SrCuNiP2 (F222)

This crystal was built from SrCuNiP2 (I-4m2) by rearranging the Ni and Cu atoms into a pattern of space group F222. The last r2SCAN run on this cell left a stress of 1.0 GPa, so it isn't at rest in the electronic state that this run found.

The geometry is from r2SCAN (VASP, 500 eV cutoff) under symmetry constraints. Values from PBEsol (VASP) and the machine-learned potential PET-OMat-S follow a separate relaxation.

Computing times, on virtual CPUs of a shared Intel Xeon server
Method | k-points | One run
r2SCAN (VASP) | 7×7×7 | not given
r2SCAN (GPAW) | 7×7×7 | 39 min on 8 CPUs
PBEsol (VASP) | 7×7×7 | not given
PET-OMat-S | n/a | under 1 s on 1 CPU
PBEsol+DMFT (w2dynamics) | 8×8×8 | not given
One run is the wall time to compute the 15-atom cell from scratch, at fixed geometry with those k-points, plus any analysis of its bands, orbitals and charges, which differs between methods. DMFT's k-points and times are for primitive cells, which can have fewer atoms, and one run covers its bands and all the iterations of its loop.

The properties listed below are for a state with no moment on Ni. The formation energy's elemental references include orthorhombic P. The density of states is a broadened average over interpolated bands, and can be 20% or more from the value at the Fermi level itself. The k-mesh alone can make changes of about 3% in the density of states, so its trend here is hardly resolved.

The crystal is orthorhombic (F222). Its primitive cell in POSCAR format:
SrCuNiP2
1.0
-2.0262 -2.0262 4.8292
2.0262 2.0262 4.8292
-4.0463 8.0988 0
P Ni Cu Sr
6 3 3 3
Direct
0.0295 0.7186 0.3334
0.374 0.374 0
0.7186 0.0295 0.6666
0.626 0.626 0
0.948 0.3039 0.6666
0.3039 0.948 0.3334
0.5836 0.9164 0.1673
0.9164 0.5836 0.8327
0.75 0.75 0.5
0.25 0.25 0.5
0.0836 0.4164 0.1672
0.4164 0.0836 0.8328
0 0 0
0.3335 0.6665 0.667
0.6665 0.3335 0.333

At 0 K, PET-OMat-S finds no imaginary vibration in a supercell of 60 atoms. In r2SCAN another ordering, of space group C2, lies 3 meV/atom lower.

Method | Formation energy (eV/atom) | Volume per atom (Å³) | Bulk modulus (GPa) | Density of states within 0.4 eV of E_F (states/eV per atom)
r2SCAN | −0.738 | 15.85 | n/a | 0.32
PBEsol | −0.735 | 15.40 | n/a | 0.32
PET-OMat-S | −0.679 | 16.01 | 90 | n/a

It has no band gap in r2SCAN. Dynamical mean-field theory (PBEsol+DMFT in w2dynamics; U = 8.5 eV and J = 0.93 eV on Ni d; a static U of 2 eV on P p) describes the paramagnet at 600 K. Such results depend on U and J, and some true Mott insulators stay metals. The paramagnet is a Fermi liquid. It has a mass enhancement of 1.2 and no large unscreened d moment.